Na2MgF4 (I4/mmm)

This crystal was built from K2MgF4 (I4/mmm) by replacing K by Na.

Method
VASP relaxed the cell in PBEsol, with PBE PAW potentials (F, Na_pv, Mg), a 520 eV cutoff, Gaussian smearing of 0.02 eV. That geometry also served for G0W0@PBE (VASP) and r2SCAN (Quantum ESPRESSO). A copy was also relaxed with the machine-learned potential PET-MAD-S 1.6.

Computing times, on virtual CPUs of a shared server
Method | k-points | One run
PBEsol (VASP) | 6×6×6 | not given
r2SCAN (Quantum ESPRESSO) | 6×6×6 | 4.6 min on 4 CPUs
HSE06@PBE (GPAW) | 4×4×4 | not given
G0W0@PBE (VASP) | 3×3×3 | not given
PET-MAD-S 1.6 | n/a | under 1 s on 1 CPU
One run is the wall time to compute the 7-atom cell from scratch, at fixed geometry with those k-points, plus any analysis of its bands, orbitals and charges, which differs between methods.

A machine-learned potential finds that this structure, once disturbed, distorts and gains at least 32 meV per atom. The G0W0@PBE k-mesh misses a band edge, which was reached by a step of 0.16 eV along the PBEsol bands.

Structure
The crystal is tetragonal (I4/mmm). Its primitive cell in extended XYZ format, in Å:
7
Lattice="0 -3.8609 0 -3.8609 0 0 1.9304 -1.9304 -5.8964" pbc="T T T"
F 0 -1.93 0
F -1.93 0 0
F 0 -3.861 -1.968
F -1.93 -1.93 -3.929
Mg 0 0 0
Na 0 -3.861 -4.155
Na -1.93 -1.93 -1.741

Mg has 6 F at 1.93 to 1.97 Å.

Properties
Property | Method and value
Band gap (eV) | PBEsol gives 5.84, G0W0@PBE gives 10.16, r2SCAN gives 6.85
Formation energy (eV/atom) | PBEsol gives −3.057, PET-MAD-S 1.6 gives −3.318
Volume per atom (Å³) | PBEsol gives 12.56, PET-MAD-S 1.6 gives 12.40
Bulk modulus (GPa) | PBEsol gives 59, PET-MAD-S 1.6 gives 62
Harmonic-mean electron mass (m_e) | PBEsol gives 0.564
Harmonic-mean hole mass (m_e) | PBEsol gives 3.28

In PBEsol the gap is indirect; the valence edge is mainly F p; the conduction edge is mainly Na s and F s.

Stability
At 0 K, PBEsol finds it unstable, with imaginary vibration at the zone centre (down to 49i cm⁻¹).